Relaxed structures: ZrSeTe

The amount of Bi in a sheet of strained ZrSeTe was varied, by putting it in place of one Te atom in cells of 36, 21 and 12 atoms. In each cell the atoms relaxed at a fixed lattice.

A sheet of ZrSeTe, under -2% of biaxial strain in its plane, relaxed in PBE (GPAW):
3
Lattice="3.8021 0 0 -1.901 3.2927 0 0 0 16.4265" pbc="T T F"
Te 0 0 6.484
Zr 0 2.195 8.408
Se 1.901 1.098 9.933

Bi substituting for Te in a sheet of ZrSeTe, under -2% of biaxial strain in its plane, 8.33% Bi, relaxed in PBE (GPAW):
36
Lattice="0 13.1708 0 -11.4062 -6.5854 0 0 0 16.4265" pbc="T T F"
Bi 0 0 6.314
Te -7.604 0 6.44
Te -3.802 6.585 6.44
Te -9.548 -3.367 6.498
Te -5.708 -3.296 6.463
Te -3.716 0 6.498
Te -1.858 3.218 6.498
Te -5.698 3.29 6.463
Te -9.548 3.367 6.498
Te -7.69 6.586 6.498
Te 0 6.591 6.463
Te -1.858 9.953 6.498
Zr -7.593 -4.384 8.413
Zr -9.503 -1.101 8.369
Zr -5.701 -1.094 8.369
Zr -7.609 2.195 8.369
Zr -3.813 2.202 8.413
Zr -5.705 5.492 8.369
Zr -1.903 5.484 8.369
Zr -3.798 8.78 8.369
Zr 0 8.767 8.413
Zr -1.915 -1.106 8.529
Zr 0 2.211 8.529
Zr -9.491 5.48 8.529
Se -7.598 -2.18 9.908
Se -3.836 -2.215 9.949
Se -9.495 1.085 9.908
Se -5.719 1.095 9.908
Se -7.57 4.371 9.949
Se -3.808 4.405 9.908
Se 0 4.43 9.949
Se -5.687 7.681 9.908
Se -1.911 7.67 9.908
Se -9.477 -5.471 9.997
Se -1.93 1.114 9.997
Se 0 10.943 9.997

Bi substituting for Te in a sheet of ZrSeTe, under -2% of biaxial strain in its plane, 14.3% Bi, relaxed in PBE (GPAW):
21
Lattice="-1.901 9.8781 0 -7.6042 -6.5854 0 0 0 16.4265" pbc="T T F"
Bi 0 0 6.282
Te -5.739 -3.333 6.478
Te -3.749 -0.011 6.478
Te -7.621 0.051 6.478
Te -1.893 3.24 6.481
Te -5.753 3.312 6.481
Te -3.761 6.619 6.481
Zr -5.703 -1.098 8.371
Zr -3.82 2.197 8.397
Zr -5.692 5.502 8.397
Zr -1.894 5.471 8.397
Zr -7.611 -4.389 8.479
Zr -1.899 -1.105 8.479
Zr -7.599 2.201 8.479
Se -7.592 -2.181 9.935
Se -3.82 -2.191 9.935
Se -5.697 1.08 9.935
Se -3.802 4.39 9.925
Se -1.927 1.108 9.963
Se -7.582 4.408 9.963
Se -1.897 7.655 9.963

Bi substituting for Te in a sheet of ZrSeTe, under -2% of biaxial strain in its plane, 25% Bi, relaxed in PBE (GPAW):
12
Lattice="7.6042 0 0 -3.8021 6.5854 0 0 0 16.4265" pbc="T T F"
Bi 0 0 6.249
Te 3.802 0.006 6.483
Te 1.906 3.29 6.483
Te 5.698 3.29 6.483
Zr 3.802 2.195 8.417
Zr 0 2.21 8.453
Zr -1.888 5.48 8.453
Zr 1.888 5.48 8.453
Se 1.903 1.099 9.948
Se 5.701 1.099 9.948
Se 3.802 4.388 9.948
Se 0 4.39 9.982
